Crystal record: KGeF3 (P21/m)

The starting structure is a calculated one, made by putting other elements into a structure from the Materials Project or the Crystallography Open Database and relaxing it with the learned potential PET-OMat.

HSE06: hybrid DFT (our DFT code), gave the structure
r2SCAN: meta-GGA DFT (our DFT code), relaxed for itself
r2SCAN+SOC: meta-GGA DFT (our DFT code), at the HSE06 geometry

Computing times, on virtual CPUs of a shared AMD EPYC server
Method | k-points | One run
HSE06 (our DFT code) | 6×5×4 | 37 s on 4 CPUs
HSE06 (VASP) | 4×3×2 | not given
r2SCAN (our DFT code) | 6×5×4 | 60 s on 1 CPU
r2SCAN+SOC (our DFT code) | 6×5×4 | 69 s on 2 CPUs
sX-LDA (VASP) | 3×3×2 | not given
One run is the wall time to compute the 10-atom cell from scratch, at fixed geometry with those k-points, plus any analysis of its bands, orbitals and charges, which differs between methods. Semilocal runs correct the energies, forces and stresses of HSE06 (VASP) for a coarse k-mesh, and a single run's time leaves them out.

The crystal is monoclinic (P21/m). Its primitive cell in extended XYZ format, in Å:
10
Lattice="4.6741 0 0.3126 0 5.6471 0 -1.4053 0 7.3596" pbc="T T T"
F 2.389 1.412 6.074
F 0.88 4.235 1.598
F 0.377 0.098 5.074
F 2.892 5.549 2.598
F 2.892 2.922 2.598
F 0.377 2.725 5.074
K 0.489 1.412 2.625
K 2.78 4.235 5.047
Ge 0.574 1.412 6.352
Ge 2.694 4.235 1.32

K has 8 F at 2.75 to 3.03 Å; Ge has 3 F at 1.84 Å.

Property | Method and value
Band gap (eV) | HSE06 gives 5.20, r2SCAN gives 4.38, r2SCAN+SOC gives 4.52
Formation energy (eV/atom) | HSE06 gives −2.541, r2SCAN gives −2.634
Volume per atom (Å³) | HSE06 gives 19.67, r2SCAN gives 18.40

In HSE06 the gap is indirect; the valence edge is mainly Ge s, F p and Ge p.

At 0 K, PBEsol in our DFT code finds no imaginary vibration at the zone centre.